Relaxed structures: Sc3Ru2Ga

In Sc3Ru2Ga, a fraction x of the Sc atoms was replaced by Hf. Every composition used one cell of 12 atoms with 6 of these sites, and the atoms and the lattice relaxed.

Sc3Ru2Ga (P4/mmm), relaxed in OFR2 (VASP):
{"group": "P4/mmm", "cell": {"a": 3.245, "c": 9.629}, "sites": [["Ga", "1d", 0.5, 0.5, 0.5], ["Ru", "2h", 0.5, 0.5, 0.1672], ["Sc", "1a", 0, 0, 0], ["Sc", "2g", 0, 0, 0.318]]}

Sc3Ru2Ga (P4/mmm), relaxed in HSE06 (our DFT code):
{"group": "P4/mmm", "cell": {"a": 3.26, "c": 9.681}, "sites": [["Ga", "1d", 0.5, 0.5, 0.5], ["Ru", "2h", 0.5, 0.5, 0.1672], ["Sc", "1a", 0, 0, 0], ["Sc", "2g", 0, 0, 0.3148]]}

Sc3Ru2Ga (P4/mmm), relaxed in HSE12s (our DFT code):
{"group": "P4/mmm", "cell": {"a": 3.259, "c": 9.684}, "sites": [["Ga", "1d", 0.5, 0.5, 0.5], ["Ru", "2h", 0.5, 0.5, 0.167], ["Sc", "1a", 0, 0, 0], ["Sc", "2g", 0, 0, 0.3144]]}

HfSc5Ru4Ga2 (I4/mmm), relaxed in PBEsol (our DFT code):
{"group": "I4/mmm", "cell": {"a": 4.56, "c": 19.332}, "sites": [["Ga", "4d", 0, 0.5, 0.25], ["Hf", "2a", 0, 0, 0], ["Ru", "8g", 0, 0.5, 0.0821], ["Sc", "2b", 0, 0, 0.5], ["Sc", "4e", 0, 0, 0.1605], ["Sc", "4e", 0, 0, 0.3408]]}

HfSc5Ru4Ga2 (I4/mmm), relaxed in OFR2 (VASP):
{"group": "I4/mmm", "cell": {"a": 4.579, "c": 19.34}, "sites": [["Ga", "4d", 0, 0.5, 0.25], ["Hf", "2a", 0, 0, 0], ["Ru", "8g", 0, 0.5, 0.082], ["Sc", "2b", 0, 0, 0.5], ["Sc", "4e", 0, 0, 0.1606], ["Sc", "4e", 0, 0, 0.3406]]}

HfSc5Ru4Ga2 (I4/mmm), relaxed in r2SCAN+D3(BJ) (our DFT code):
{"group": "I4/mmm", "cell": {"a": 4.581, "c": 19.298}, "sites": [["Ga", "4d", 0, 0.5, 0.25], ["Hf", "2a", 0, 0, 0], ["Ru", "8g", 0, 0.5, 0.0823], ["Sc", "2b", 0, 0, 0.5], ["Sc", "4e", 0, 0, 0.1608], ["Sc", "4e", 0, 0, 0.3404]]}

Hf3Sc3Ru4Ga2 (I4/mmm), relaxed in OFR2 (VASP):
{"group": "I4/mmm", "cell": {"a": 4.585, "c": 19.273}, "sites": [["Ga", "4d", 0, 0.5, 0.25], ["Hf", "2a", 0, 0, 0], ["Hf", "4e", 0, 0, 0.3397], ["Ru", "8g", 0, 0.5, 0.0839], ["Sc", "2b", 0, 0, 0.5], ["Sc", "4e", 0, 0, 0.1637]]}

Hf3Sc3Ru4Ga2 (I4/mmm), relaxed in r2SCAN+D3(BJ) (our DFT code):
{"group": "I4/mmm", "cell": {"a": 4.591, "c": 19.276}, "sites": [["Ga", "4d", 0, 0.5, 0.25], ["Hf", "2a", 0, 0, 0], ["Hf", "4e", 0, 0, 0.3393], ["Ru", "8g", 0, 0.5, 0.084], ["Sc", "2b", 0, 0, 0.5], ["Sc", "4e", 0, 0, 0.1636]]}

Hf3Sc3Ru4Ga2 (I4/mmm), relaxed in HSE12s (our DFT code):
{"group": "I4/mmm", "cell": {"a": 4.605, "c": 19.441}, "sites": [["Ga", "4d", 0, 0.5, 0.25], ["Hf", "2a", 0, 0, 0], ["Hf", "4e", 0, 0, 0.3405], ["Ru", "8g", 0, 0.5, 0.0836], ["Sc", "2b", 0, 0, 0.5], ["Sc", "4e", 0, 0, 0.1625]]}

Hf5ScRu4Ga2 (I4/mmm), relaxed in OFR2 (VASP):
{"group": "I4/mmm", "cell": {"a": 4.598, "c": 19.181}, "sites": [["Ga", "4d", 0, 0.5, 0.25], ["Hf", "2a", 0, 0, 0], ["Hf", "4e", 0, 0, 0.1627], ["Hf", "4e", 0, 0, 0.3374], ["Ru", "8g", 0, 0.5, 0.085], ["Sc", "2b", 0, 0, 0.5]]}

Hf5ScRu4Ga2 (I4/mmm), relaxed in r2SCAN+D3(BJ) (our DFT code):
{"group": "I4/mmm", "cell": {"a": 4.607, "c": 19.218}, "sites": [["Ga", "4d", 0, 0.5, 0.25], ["Hf", "2a", 0, 0, 0], ["Hf", "4e", 0, 0, 0.1628], ["Hf", "4e", 0, 0, 0.3373], ["Ru", "8g", 0, 0.5, 0.0849], ["Sc", "2b", 0, 0, 0.5]]}

Hf3Ru2Ga (P4/mmm), relaxed in r2SCAN (our DFT code) (doubtful):
{"group": "P4/mmm", "cell": {"a": 3.257, "c": 9.785}, "sites": [["Ga", "1d", 0.5, 0.5, 0.5], ["Hf", "1a", 0, 0, 0], ["Hf", "2g", 0, 0, 0.3245], ["Ru", "2h", 0.5, 0.5, 0.1669]]}

Hf3Ru2Ga (P4/mmm), relaxed in PBEsol (our DFT code):
{"group": "P4/mmm", "cell": {"a": 3.233, "c": 9.744}, "sites": [["Ga", "1d", 0.5, 0.5, 0.5], ["Hf", "1a", 0, 0, 0], ["Hf", "2g", 0, 0, 0.324], ["Ru", "2h", 0.5, 0.5, 0.1662]]}

Hf3Ru2Ga (P4/mmm), relaxed in OFR2 (VASP):
{"group": "P4/mmm", "cell": {"a": 3.235, "c": 9.722}, "sites": [["Ga", "1d", 0.5, 0.5, 0.5], ["Hf", "1a", 0, 0, 0], ["Hf", "2g", 0, 0, 0.3246], ["Ru", "2h", 0.5, 0.5, 0.1667]]}

Hf3Ru2Ga (P4/mmm), relaxed in r2SCAN+D3(BJ) (our DFT code):
{"group": "P4/mmm", "cell": {"a": 3.245, "c": 9.728}, "sites": [["Ga", "1d", 0.5, 0.5, 0.5], ["Hf", "1a", 0, 0, 0], ["Hf", "2g", 0, 0, 0.3252], ["Ru", "2h", 0.5, 0.5, 0.1671]]}

Hf3Ru2Ga (P4/mmm), relaxed in HSE06 (our DFT code):
{"group": "P4/mmm", "cell": {"a": 3.241, "c": 9.914}, "sites": [["Ga", "1d", 0.5, 0.5, 0.5], ["Hf", "1a", 0, 0, 0], ["Hf", "2g", 0, 0, 0.3223], ["Ru", "2h", 0.5, 0.5, 0.1647]]}
